Relaxed structures: BaTa2Se2S4

Hydrostatic pressure was applied to BaTa2Se2S4. The atoms and the lattice relaxed at each pressure.

BaTa2Se2S4 (Cm), at 0.5 GPa, relaxed in HSE06 (VASP):
{"group": "Cm", "cell": {"a": 11.817, "b": 4.709, "c": 9.499, "beta": 110.09}, "sites": [["Ba", "2a", 0.4756, 0.5, 0.0121], ["S", "2a", 0.0063, 0, 0.3428], ["S", "2a", 0.1914, 0.5, 0.5437], ["S", "2a", 0.3097, 0, 0.4474], ["S", "2a", 0.3159, 0, 0.8446], ["Se", "2a", 0.1953, 0.5, 0.1302], ["Se", "2a", 0.4998, 0.5, 0.6799], ["Ta", "2a", 0.1775, 0, 0.613], ["Ta", "2a", 0.3285, 0.5, 0.3862]]}

BaTa2Se2S4 (Cm), at 0.5 GPa, relaxed in PBEsol (GPAW):
{"group": "Cm", "cell": {"a": 11.556, "b": 4.687, "c": 9.402, "beta": 108.61}, "sites": [["Ba", "2a", 0.4707, 0.5, 0.013], ["S", "2a", 0.0138, 0, 0.3433], ["S", "2a", 0.1869, 0.5, 0.5429], ["S", "2a", 0.3156, 0, 0.4481], ["S", "2a", 0.3165, 0, 0.8443], ["Se", "2a", 0.1971, 0.5, 0.1286], ["Se", "2a", 0.4932, 0.5, 0.681], ["Ta", "2a", 0.1761, 0, 0.6131], ["Ta", "2a", 0.3301, 0.5, 0.3857]]}

BaTa2Se2S4 (Cm), at 0.5 GPa, relaxed in r2SCAN (VASP):
{"group": "Cm", "cell": {"a": 11.783, "b": 4.723, "c": 9.507, "beta": 109.49}, "sites": [["Ba", "2a", 0.4732, 0.5, 0.0122], ["S", "2a", 0.0078, 0, 0.3423], ["S", "2a", 0.1894, 0.5, 0.5444], ["S", "2a", 0.3126, 0, 0.4467], ["S", "2a", 0.3165, 0, 0.843], ["Se", "2a", 0.1956, 0.5, 0.1305], ["Se", "2a", 0.4992, 0.5, 0.6822], ["Ta", "2a", 0.177, 0, 0.6129], ["Ta", "2a", 0.3287, 0.5, 0.3859]]}

BaTa2Se2S4 (Cm), at 1 GPa, relaxed in HSE06 (VASP):
{"group": "Cm", "cell": {"a": 11.746, "b": 4.698, "c": 9.449, "beta": 109.75}, "sites": [["Ba", "2a", 0.4751, 0.5, 0.0122], ["S", "2a", 0.0078, 0, 0.3428], ["S", "2a", 0.1903, 0.5, 0.5434], ["S", "2a", 0.3109, 0, 0.4476], ["S", "2a", 0.3152, 0, 0.8464], ["Se", "2a", 0.1963, 0.5, 0.1283], ["Se", "2a", 0.4983, 0.5, 0.6802], ["Ta", "2a", 0.1776, 0, 0.6141], ["Ta", "2a", 0.3286, 0.5, 0.385]]}

BaTa2Se2S4 (Cm), at 1 GPa, relaxed in PBEsol (GPAW):
{"group": "Cm", "cell": {"a": 11.485, "b": 4.675, "c": 9.354, "beta": 108.29}, "sites": [["Ba", "2a", 0.4715, 0.5, 0.0131], ["S", "2a", 0.0152, 0, 0.3432], ["S", "2a", 0.1856, 0.5, 0.5425], ["S", "2a", 0.3152, 0, 0.8469], ["S", "2a", 0.3167, 0, 0.4484], ["Se", "2a", 0.1981, 0.5, 0.1264], ["Se", "2a", 0.4914, 0.5, 0.6807], ["Ta", "2a", 0.1763, 0, 0.6145], ["Ta", "2a", 0.33, 0.5, 0.3843]]}

BaTa2Se2S4 (Cm), at 1 GPa, relaxed in r2SCAN (VASP):
{"group": "Cm", "cell": {"a": 11.716, "b": 4.713, "c": 9.462, "beta": 109.22}, "sites": [["Ba", "2a", 0.4732, 0.5, 0.0124], ["S", "2a", 0.0091, 0, 0.3422], ["S", "2a", 0.1884, 0.5, 0.5442], ["S", "2a", 0.3136, 0, 0.4467], ["S", "2a", 0.3159, 0, 0.8448], ["Se", "2a", 0.1963, 0.5, 0.1286], ["Se", "2a", 0.4978, 0.5, 0.6823], ["Ta", "2a", 0.1771, 0, 0.6139], ["Ta", "2a", 0.3287, 0.5, 0.3849]]}

BaTa2Se2S4 (Cm), at 2 GPa, relaxed in HSE06 (VASP):
{"group": "Cm", "cell": {"a": 11.628, "b": 4.676, "c": 9.366, "beta": 109.29}, "sites": [["Ba", "2a", 0.4753, 0.5, 0.0124], ["S", "2a", 0.0102, 0, 0.3427], ["S", "2a", 0.1884, 0.5, 0.5428], ["S", "2a", 0.3126, 0, 0.4481], ["S", "2a", 0.3139, 0, 0.85], ["Se", "2a", 0.1977, 0.5, 0.1246], ["Se", "2a", 0.4957, 0.5, 0.6803], ["Ta", "2a", 0.1777, 0, 0.6161], ["Ta", "2a", 0.3285, 0.5, 0.383]]}

BaTa2Se2S4 (Cm), at 2 GPa, relaxed in PBEsol (GPAW):
{"group": "Cm", "cell": {"a": 11.338, "b": 4.653, "c": 9.265, "beta": 107.6}, "sites": [["Ba", "2a", 0.4733, 0.5, 0.0128], ["S", "2a", 0.0182, 0, 0.3428], ["S", "2a", 0.1826, 0.5, 0.5414], ["S", "2a", 0.312, 0, 0.8525], ["S", "2a", 0.3196, 0, 0.4495], ["Se", "2a", 0.1996, 0.5, 0.1225], ["Se", "2a", 0.4877, 0.5, 0.6795], ["Ta", "2a", 0.1771, 0, 0.6172], ["Ta", "2a", 0.3298, 0.5, 0.3817]]}

BaTa2Se2S4 (Cm), at 2 GPa, relaxed in r2SCAN (VASP):
{"group": "Cm", "cell": {"a": 11.591, "b": 4.692, "c": 9.38, "beta": 108.73}, "sites": [["Ba", "2a", 0.4737, 0.5, 0.0124], ["S", "2a", 0.0115, 0, 0.3419], ["S", "2a", 0.1864, 0.5, 0.5437], ["S", "2a", 0.3143, 0, 0.8486], ["S", "2a", 0.3155, 0, 0.4472], ["Se", "2a", 0.1975, 0.5, 0.1253], ["Se", "2a", 0.4951, 0.5, 0.6821], ["Ta", "2a", 0.1774, 0, 0.6158], ["Ta", "2a", 0.3286, 0.5, 0.383]]}
